Relaxed structures: GeO2

In GeO2, one Ge atom in 8 was replaced by Be, Na or Rh. All runs used one cell of 24 atoms, in which the atoms and the lattice relaxed.

Be substituting for Ge in GeO2 (P41212), 1 in 8, spin-polarized, relaxed in r2SCAN (VASP):
{"group": "C2", "cell": {"a": 15.272, "b": 7.364, "c": 6.955, "beta": 116.77}, "sites": [["Be", "2a", 0, 0.1674, 0], ["Ge", "2b", 0, 0.6889, 0.5], ["Ge", "4c", 0.1188, 0.4967, 0.2795], ["Ge", "4c", 0.1211, 0.0014, 0.8124], ["Ge", "4c", 0.2449, 0.3165, 0.7426], ["O", "4c", 0.0116, 0.0315, 0.8359], ["O", "4c", 0.0176, 0.5471, 0.3206], ["O", "4c", 0.083, 0.3196, 0.091], ["O", "4c", 0.1063, 0.8166, 0.6419], ["O", "4c", 0.1376, 0.1951, 0.6854], ["O", "4c", 0.1493, 0.6842, 0.1678], ["O", "4c", 0.2254, 0.4367, 0.5098], ["O", "4c", 0.2292, 0.9764, 0.0523]]}

Be substituting for Ge in GeO2 (P41212), 1 in 8, spin-polarized, relaxed in PBEsol (VASP):
{"group": "C2", "cell": {"a": 15.459, "b": 7.327, "c": 6.998, "beta": 116.83}, "sites": [["Be", "2a", 0, 0.8355, 0], ["Ge", "2b", 0, 0.3095, 0.5], ["Ge", "4c", 0.1186, 0.503, 0.9534], ["Ge", "4c", 0.1213, 0.9975, 0.43], ["Ge", "4c", 0.2463, 0.6848, 0.7488], ["O", "4c", 0.0138, 0.9666, 0.1919], ["O", "4c", 0.0176, 0.4531, 0.7136], ["O", "4c", 0.0823, 0.6816, 0.0688], ["O", "4c", 0.1066, 0.1841, 0.5708], ["O", "4c", 0.1392, 0.805, 0.5943], ["O", "4c", 0.1481, 0.3157, 0.1278], ["O", "4c", 0.2259, 0.5622, 0.9405], ["O", "4c", 0.229, 0.024, 0.4062]]}

Na substituting for Ge in GeO2 (P41212), 1 in 8, spin-polarized, relaxed in r2SCAN (VASP):
{"group": "C2", "cell": {"a": 13.669, "b": 7.258, "c": 7.544, "beta": 110.8}, "sites": [["Ge", "2b", 0, 0.3312, 0.5], ["Ge", "4c", 0.0989, 0.4965, 0.9045], ["Ge", "4c", 0.1067, 0.9691, 0.4909], ["Ge", "4c", 0.213, 0.183, 0.215], ["Na", "2a", 0, 0.9828, 0], ["O", "4c", 0.0004, 0.4751, 0.3147], ["O", "4c", 0.0235, 0.8919, 0.6527], ["O", "4c", 0.0578, 0.6718, 0.032], ["O", "4c", 0.1108, 0.29, 0.0298], ["O", "4c", 0.1149, 0.2, 0.5779], ["O", "4c", 0.1421, 0.0172, 0.284], ["O", "4c", 0.2164, 0.8339, 0.6104], ["O", "4c", 0.2213, 0.5646, 0.9117]]}

Na substituting for Ge in GeO2 (P41212), 1 in 8, spin-polarized, relaxed in PBEsol (VASP):
{"group": "C2", "cell": {"a": 13.649, "b": 7.294, "c": 7.556, "beta": 110.64}, "sites": [["Ge", "2b", 0, 0.3293, 0.5], ["Ge", "4c", 0.0988, 0.4956, 0.9022], ["Ge", "4c", 0.1063, 0.9696, 0.492], ["Ge", "4c", 0.2133, 0.1855, 0.2166], ["Na", "2a", 0, 0.9841, 0], ["O", "4c", 0.0019, 0.4736, 0.3157], ["O", "4c", 0.0235, 0.8893, 0.6528], ["O", "4c", 0.0574, 0.6705, 0.0304], ["O", "4c", 0.111, 0.2903, 0.0293], ["O", "4c", 0.1155, 0.1992, 0.582], ["O", "4c", 0.1407, 0.0202, 0.2834], ["O", "4c", 0.2175, 0.8351, 0.6064], ["O", "4c", 0.2216, 0.5645, 0.9102]]}

Rh substituting for Ge in GeO2 (P41212), 1 in 8, spin-polarized, relaxed in r2SCAN (VASP):
{"group": "C2", "cell": {"a": 16.349, "b": 6.716, "c": 6.756, "beta": 113.1}, "sites": [["Ge", "2b", 0, 0.6532, 0.5], ["Ge", "4c", 0.1247, 0.9989, 0.7927], ["Ge", "4c", 0.1341, 0.496, 0.3063], ["Ge", "4c", 0.2491, 0.8345, 0.2416], ["O", "4c", 0.0233, 0.0261, 0.8217], ["O", "4c", 0.0277, 0.5017, 0.32], ["O", "4c", 0.0993, 0.7858, 0.6267], ["O", "4c", 0.1223, 0.2921, 0.1328], ["O", "4c", 0.1478, 0.7105, 0.176], ["O", "4c", 0.1494, 0.205, 0.6657], ["O", "4c", 0.2288, 0.9698, 0.0061], ["O", "4c", 0.2313, 0.495, 0.54], ["Rh", "2a", 0, 0.2159, 0]]}

Rh substituting for Ge in GeO2 (P41212), 1 in 8, spin-polarized, relaxed in PBEsol (VASP):
{"group": "C2", "cell": {"a": 16.512, "b": 6.765, "c": 6.741, "beta": 113.33}, "sites": [["Ge", "2b", 0, 0.658, 0.5], ["Ge", "4c", 0.1261, 0.9979, 0.7953], ["Ge", "4c", 0.1323, 0.4995, 0.3056], ["Ge", "4c", 0.2498, 0.8307, 0.2434], ["O", "4c", 0.027, 0.0215, 0.8311], ["O", "4c", 0.0272, 0.5051, 0.3204], ["O", "4c", 0.0997, 0.7869, 0.6256], ["O", "4c", 0.1185, 0.2993, 0.1242], ["O", "4c", 0.1478, 0.7121, 0.1757], ["O", "4c", 0.1497, 0.201, 0.6628], ["O", "4c", 0.2304, 0.4926, 0.5379], ["O", "4c", 0.2305, 0.9679, 0.0079], ["Rh", "2a", 0, 0.2129, 0]]}
